Relaxed structures: Ca2AuCu

One point defect at a time was put into Ca2AuCu: Ca vacancy; Au vacancy. The perfect cell has 32 atoms. Its lattice was held, and the atoms relaxed.

Ca2AuCu (P4/mmm), relaxed in PBEsol:
{"group": "P4/mmm", "cell": {"a": 4.979, "c": 3.56}, "sites": [["Au", "1c", 0.5, 0.5, 0], ["Ca", "2e", 0, 0.5, 0.5], ["Cu", "1a", 0, 0, 0]]}

Ca2AuCu (P4/mmm), relaxed in r2SCAN+SOC:
{"group": "P4/mmm", "cell": {"a": 5.019, "c": 3.594}, "sites": [["Au", "1c", 0.5, 0.5, 0], ["Ca", "2e", 0, 0.5, 0.5], ["Cu", "1a", 0, 0, 0]]}

A neutral Ca vacancy in Ca2AuCu (P4/mmm), 32-atom cell, relaxed in r2SCAN:
{"group": "Immm", "cell": {"a": 10.063, "b": 10.063, "c": 14.388}, "sites": [["Au", "8l", 0, 0.247, 0.3768], ["Au", "8l", 0, 0.264, 0.1298], ["Ca", "2b", 0, 0.5, 0.5], ["Ca", "2c", 0, 0, 0.5], ["Ca", "2d", 0, 0.5, 0], ["Ca", "4i", 0, 0, 0.2368], ["Ca", "4j", 0, 0.5, 0.2507], ["Ca", "8k", 0.25, 0.25, 0.25], ["Ca", "8n", 0.2382, 0.2339, 0], ["Cu", "8m", 0.2344, 0.5, 0.3644], ["Cu", "8m", 0.2469, 0, 0.3735]]}

A neutral Ca vacancy in Ca2AuCu (P4/mmm), 32-atom cell, relaxed in PBEsol:
{"group": "Immm", "cell": {"a": 9.959, "b": 9.959, "c": 14.242}, "sites": [["Au", "8l", 0, 0.2471, 0.3769], ["Au", "8l", 0, 0.2631, 0.1295], ["Ca", "2b", 0, 0.5, 0.5], ["Ca", "2c", 0, 0, 0.5], ["Ca", "2d", 0, 0.5, 0], ["Ca", "4i", 0, 0, 0.2373], ["Ca", "4j", 0, 0.5, 0.2504], ["Ca", "8k", 0.25, 0.25, 0.25], ["Ca", "8n", 0.2387, 0.2344, 0], ["Cu", "8m", 0.2346, 0.5, 0.3647], ["Cu", "8m", 0.2469, 0, 0.3734]]}

A neutral Ca vacancy in Ca2AuCu (P4/mmm), 32-atom cell, relaxed in r2SCAN+SOC:
{"group": "Immm", "cell": {"a": 10.039, "b": 10.039, "c": 14.376}, "sites": [["Au", "8l", 0, 0.2469, 0.377], ["Au", "8l", 0, 0.2646, 0.13], ["Ca", "2b", 0, 0.5, 0.5], ["Ca", "2c", 0, 0, 0.5], ["Ca", "2d", 0, 0.5, 0], ["Ca", "4i", 0, 0, 0.2364], ["Ca", "4j", 0, 0.5, 0.2511], ["Ca", "8k", 0.25, 0.25, 0.25], ["Ca", "8n", 0.2376, 0.2339, 0], ["Cu", "8m", 0.235, 0.5, 0.365], ["Cu", "8m", 0.2474, 0, 0.3731]]}

A neutral Au vacancy in Ca2AuCu (P4/mmm), 32-atom cell, relaxed in r2SCAN:
{"group": "I4/mmm", "cell": {"a": 10.063, "c": 14.388}, "sites": [["Au", "2a", 0, 0, 0], ["Au", "4c", 0, 0.5, 0], ["Au", "4d", 0, 0.5, 0.25], ["Au", "4e", 0, 0, 0.2524], ["Ca", "16n", 0, 0.2503, 0.1256], ["Ca", "16n", 0, 0.2513, 0.3747], ["Cu", "8f", 0.25, 0.25, 0.25], ["Cu", "8h", 0.2482, 0.2482, 0]]}

A neutral Au vacancy in Ca2AuCu (P4/mmm), 32-atom cell, relaxed in PBEsol:
{"group": "I4/mmm", "cell": {"a": 9.959, "c": 14.242}, "sites": [["Au", "2a", 0, 0, 0], ["Au", "4c", 0, 0.5, 0], ["Au", "4d", 0, 0.5, 0.25], ["Au", "4e", 0, 0, 0.2516], ["Ca", "16n", 0, 0.2504, 0.1257], ["Ca", "16n", 0, 0.2509, 0.3749], ["Cu", "8f", 0.25, 0.25, 0.25], ["Cu", "8h", 0.2475, 0.2475, 0]]}

A neutral Au vacancy in Ca2AuCu (P4/mmm), 32-atom cell, relaxed in r2SCAN+SOC:
{"group": "I4/mmm", "cell": {"a": 10.039, "c": 14.376}, "sites": [["Au", "2a", 0, 0, 0], ["Au", "4c", 0, 0.5, 0], ["Au", "4d", 0, 0.5, 0.25], ["Au", "4e", 0, 0, 0.2525], ["Ca", "16n", 0, 0.2502, 0.1257], ["Ca", "16n", 0, 0.2516, 0.3745], ["Cu", "8f", 0.25, 0.25, 0.25], ["Cu", "8h", 0.2479, 0.2479, 0]]}
